Hexagonal Ca3AuIn3Si2 from first principles

This crystal was derived from Ca3AuIn3Ge2 (P-62m) by replacing Ge by Si.

How was it computed?
r2SCAN: meta-GGA DFT (VASP), gave the structure
PBEsol: plane-wave DFT (GPAW), relaxed for itself
PET-MAD-S 1.6: machine-learned potential, relaxed for itself

Computing times, on virtual CPUs of a shared Intel Xeon server
Method | k-points | One run
r2SCAN (VASP) | 5×5×7 | not given
r2SCAN (GPAW) | 5×5×7 | 9.5 min on 8 CPUs
PBEsol (GPAW) | 5×5×7 | 2.8 min on 2 CPUs
v2-sregTM (VASP) | 5×5×7 | not given
MS2 (VASP) | 5×5×7 | not given
PET-MAD-S 1.6 | n/a | under 1 s on 1 CPU
One run is the wall time to compute the 9-atom cell from scratch, at fixed geometry with those k-points, plus any analysis of its bands, orbitals and charges, which differs between methods.

The density of states is a broadened average over interpolated bands, and can be 20% or more from the value at the Fermi level itself. The k-mesh alone can make changes of about 3% in the density of states, so its trend here is hardly resolved.

What does the calculation predict?
Property | Method and value
Formation energy (eV/atom) | r2SCAN gives −0.590, PBEsol gives −0.555, PET-MAD-S 1.6 gives −0.591
Volume per atom (Å³) | r2SCAN gives 23.11, PBEsol gives 22.44, PET-MAD-S 1.6 gives 23.07
Bulk modulus (GPa) | PET-MAD-S 1.6 gives 57
Density of states within 0.4 eV of E_F (states/eV per atom) | r2SCAN gives 0.20, PBEsol gives 0.24

It has no band gap in r2SCAN.

What is known of its stability?
At 0 K, PET-MAD-S 1.6 finds no imaginary vibration in a supercell of 18 atoms.

Where are the atoms?
{"space_group": "P-62m (No. 189)", "abc_angstrom": [7.315, 7.315, 4.488], "angles": [90, 90, 120], "sites": [["Ca", "3f", 0, 0.4176, 0], ["Si", "2d", 0.3333, 0.6667, 0.5], ["In", "3g", 0, 0.7473, 0.5], ["Au", "1a", 0, 0, 0]]}